Orthorhombic CaMgScGe2 from first principles

CaMgScGe2 was built from CaMgHfGe2 (Cmmm; itself made from MgY2Ge2 by substitution) by replacing Hf by Sc.

The geometry is from PBEsol (VASP, 500 eV cutoff) under symmetry constraints. Values from the machine-learned potential PET-OMat-S follow a separate relaxation.

Computing times, on virtual CPUs of a shared server
Method | k-points | One run
PBEsol (VASP) | 4×4×7 | 2.5 min on 2 CPUs
PET-OMat-S | n/a | under 1 s on 1 CPU
One run is the wall time to compute the 10-atom cell from scratch, at fixed geometry with those k-points, plus any analysis of its bands, orbitals and charges, which differs between methods.

The density of states is a broadened average over interpolated bands, and can be 20% or more from the value at the Fermi level itself.

The crystal is orthorhombic, Cmmm (No. 65), with a = 9.823 Å, b = 10.192 Å, c = 4.191 Å. Its sites are Mg 4e (1/4, 1/4, 0); Ca 4j (0, 0.3267, 1/2); Ge 4i (0, 0.1204, 0), 4g (0.366, 0, 0); Sc 4h (0.171, 0, 1/2).

Method | Formation energy (eV/atom) | Volume per atom (Å³) | Bulk modulus (GPa) | Density of states within 0.4 eV of E_F (states/eV per atom)
PBEsol | −0.633 | 20.98 | n/a | 0.49
PET-OMat-S | −0.589 | 21.65 | 60 | n/a

It has no band gap in PBEsol, and the states at the Fermi level are mainly Sc d and Ge p.

At 0 K, PET-OMat-S finds a vibration that is very soft or unstable.